Trigonal LaBiSc2O6 from first principles

This crystal was modelled from LaYSc2O6 (P3m1; itself made from La2O3 by substitution) by replacing Y by Bi.

How was it computed?
The geometry is from PBE (Quantum ESPRESSO, 45 Ry cutoff) under symmetry constraints. Single-point runs followed with PBEsol (VASP). Values from the machine-learned potential SevenNet-l3i5 follow a separate relaxation.

Computing times, on virtual CPUs of a shared server
Method | k-points | One run
PBE (Quantum ESPRESSO) | 9×9×2 | 2.2 min on 4 CPUs
PBEsol (VASP) | 9×9×2 | not given
revTPSS (VASP) | 9×9×2 | not given
SevenNet-l3i5 | n/a | under 1 s on 1 CPU
One run is the wall time to compute the 10-atom cell from scratch, at fixed geometry with those k-points, plus any analysis of its bands, orbitals and charges, which differs between methods.

A machine-learned potential finds that this structure, once disturbed, distorts and gains at least 66 meV per atom. Spin-orbit coupling is left out of the properties listed below, though the crystal holds Bi.

Where are the atoms?
The crystal is trigonal (P3m1). Its primitive cell in POSCAR format:
LaBiSc2O6
1.0
3.654 0 0
-1.827 3.1645 0
0 0 12.1204
O Sc Bi La
6 2 1 1
Direct
0.6667 0.3333 0.1926
0.3333 0.6667 0.3418
0 0 0.001
0.6667 0.3333 0.6921
0.3333 0.6667 0.8455
0 0 0.4966
0.6667 0.3333 0.359
0.6667 0.3333 0.8608
0.3333 0.6667 0.6043
0.3333 0.6667 0.1065

What does the calculation predict?
Property | Method and value
Band gap (eV) | PBE gives 1.78, PBEsol gives 1.67
Formation energy (eV/atom) | PBE gives −2.743, SevenNet-l3i5 gives −2.765
Volume per atom (Å³) | PBE gives 14.01, SevenNet-l3i5 gives 13.96
Harmonic-mean electron mass (m_e) | PBEsol gives 0.597
Harmonic-mean hole mass (m_e) | PBEsol gives 1.58

In PBE the gap is indirect; the valence edge is mainly O p.

What is known of its stability?
At 0 K, SevenNet-l3i5 finds it unstable against strain.